Computed properties of RbNaPb2P2 (P3m1)

RbNaPb2P2 was modelled from RbKPb2As2 (P3m1) by replacing As by Sb, then replacing K by Na, then replacing Sb by P.

Method
Our DFT code relaxed the cell in HSE06, with our DFT code's soft PAW datasets, plane waves to 420 eV, Gaussian smearing of 0.02 eV. A copy was also relaxed with r2SCAN (our DFT code) and r2SCAN+SOC (our DFT code).

Computing times, on virtual CPUs of a shared AMD EPYC server
Method | k-points | One run
HSE06 (our DFT code) | 7×7×2 | 46 s on 2 CPUs
r2SCAN (our DFT code) | 7×7×2 | 50 s on 1 CPU
r2SCAN+SOC (our DFT code) | 7×7×2 | 49 s on 1 CPU
sX-LDA (VASP) | 4×4×1 | not given
One run is the wall time to compute the 6-atom cell from scratch, at fixed geometry with those k-points, plus any analysis of its bands, orbitals and charges, which differs between methods.

The formation energy's elemental references include orthorhombic P.

Structure
The crystal is trigonal (P3m1). Its primitive cell in JSON:
{"lattice_angstrom": [[2.0622, -3.5718, 0.0001], [-2.0622, -3.5718, 0.0001], [0.0, -0.0002, -12.3472]], "species": ["Na", "P", "P", "Rb", "Pb", "Pb"], "fractional": [[0.6667, 0.6667, 0.5055], [0.0, 0.0, 0.6431], [0.6667, 0.6667, 0.1893], [0.0, 0.0, 0.0086], [0.3333, 0.3333, 0.7513], [0.3333, 0.3333, 0.296]]}

Stability
At 0 K, PBEsol in our DFT code finds no imaginary vibration at the zone centre.

Properties
Property | HSE06 | r2SCAN | r2SCAN+SOC
Band gap (eV) | 0.79 | 0.65 | 0.58
Formation energy (eV/atom) | −0.272 | −0.363 | −0.337
Volume per atom (Å³) | 30.31 | 30.20 | 29.97
Harmonic-mean electron mass (m_e) | n/a | 0.183 | n/a
Harmonic-mean hole mass (m_e) | n/a | 0.47 | n/a

In HSE06 the gap is indirect. mBEEF in the program VASP has no result, as its relaxation didn't settle in 14 steps.